Crystal record: Nb4WSi3 (I4/mcm)

The starting structure is a calculated one, made by putting other elements into a structure from the Materials Project or the Crystallography Open Database and relaxing it with the learned potential PET-OMat.

We optimised the atoms and lattice with plane-wave r2SCAN in our DFT code, keeping the symmetry. We then ran the hybrid HSE06 (our DFT code) on the result. For comparison we relaxed it with PBEsol (our DFT code) and the machine-learned potential PET-OMat-S.

Computing times, on virtual CPUs of a shared AMD EPYC server
Method | k-points | One run
r2SCAN (our DFT code) | 7×7×7 | 73 s on 2 CPUs
r2SCAN (VASP) | 7×7×7 | not given
PBEsol (our DFT code) | 7×7×7 | 73 s on 1 CPU
r2SCAN+SOC (our DFT code) | 7×7×7 | 1.8 min on 4 CPUs
HSE06 (our DFT code) | 7×7×7 | 90 s on 16 CPUs
HISS (our DFT code) | 7×7×7 | 97 s on 16 CPUs
PET-OMat-S | n/a | under 1 s on 1 CPU
One run is the wall time to compute the 16-atom cell from scratch, at fixed geometry with those k-points, plus any analysis of its bands, orbitals and charges, which differs between methods.

HSE06 tends to make a metal's bands too wide and its moments too large, so a GGA is often nearer to measurement. The density of states is a broadened average over interpolated bands, and can be 20% or more from the value at the Fermi level itself.

data_Nb4WSi3
_symmetry_space_group_name_H-M 'I4/mcm'
_symmetry_Int_Tables_number 140
_cell_length_a 9.947
_cell_length_b 9.947
_cell_length_c 5.056
_cell_angle_alpha 90
_cell_angle_beta 90
_cell_angle_gamma 90
loop_
_atom_site_label
_atom_site_fract_x
_atom_site_fract_y
_atom_site_fract_z
Si1 0 0 0.25
Si2 0.3383 0.1617 0
Nb1 0.0778 0.2206 0
W1 0 0.5 0.25

At 0 K, PBEsol finds no imaginary vibration at the zone centre.

Property | r2SCAN | HSE06 | PBEsol | PET-OMat-S
Formation energy (eV/atom) | −0.635 | n/a | −0.658 | −0.591
Volume per atom (Å³) | 15.63 | n/a | 15.38 | 15.90
Bulk modulus (GPa) | n/a | n/a | 222 | 197
Density of states within 0.4 eV of E_F (states/eV per atom) | 0.54 | 0.45 | 0.56 | n/a
Shear modulus (GPa) | n/a | n/a | 120 | 101
Debye temperature from elasticity (K) | n/a | n/a | 498 | 459
Highest phonon at Γ (cm⁻¹) | n/a | n/a | 422 | 412

It has no band gap in r2SCAN, and the states at the Fermi level are mainly Nb d. It has none in HSE06 or HISS either.